Ag2GaTlO4 (P-3m1)

Ag2GaTlO4 was built from Ag2GaAlO4 (P-3m1) by replacing Al by Tl.

The geometry is from r2SCAN (VASP, 520 eV cutoff) under symmetry constraints. Values from PBEsol (VASP) and the machine-learned potential PET-MAD-S 1.6 follow a separate relaxation.

Computing times, on virtual CPUs of a shared Intel Xeon server
Method | k-points | One run
r2SCAN (VASP) | 13×13×3 | 4.8 min on 1 CPU
PBEsol (VASP) | 13×13×3 | 1.8 min on 1 CPU
r2SCAN+rVV10 (VASP) | 13×13×3 | 7.8 min on 1 CPU
PET-MAD-S 1.6 | n/a | under 1 s on 1 CPU
One run is the wall time to compute the 8-atom cell from scratch, at fixed geometry with those k-points, plus any analysis of its bands, orbitals and charges, which differs between methods.

The density of states is a broadened average over interpolated bands, and can be 20% or more from the value at the Fermi level itself.

The crystal is trigonal (P-3m1). Its primitive cell in extended XYZ format, in Å:
8
Lattice="3.1806 0 0 -1.5903 2.7545 0 0 0 12.769" pbc="T T T"
O 0 1.836 0.941
O 1.59 0.918 11.828
O 0 1.836 5.11
O 1.59 0.918 7.659
Tl 0 0 6.384
Ga 0 0 0
Ag 0 1.836 3.035
Ag 1.59 0.918 9.734

Formation energy (eV/atom): r2SCAN gives −0.929, PBEsol gives −0.841
Volume per atom (Å³): r2SCAN gives 13.98, PBEsol gives 13.84, PET-MAD-S 1.6 gives 13.94
Bulk modulus (GPa): PET-MAD-S 1.6 gives 122
Density of states at E_F (states/eV per atom): r2SCAN gives 0.18, PBEsol gives 0.22
Shear modulus (GPa): PET-MAD-S 1.6 gives 25
Highest phonon at Γ (cm⁻¹): PET-MAD-S 1.6 gives 634

It has no band gap in r2SCAN, and the states at the Fermi level are mainly Ag d and O p.

At 0 K, PBEsol in the program Quantum ESPRESSO finds no imaginary vibration at the zone centre.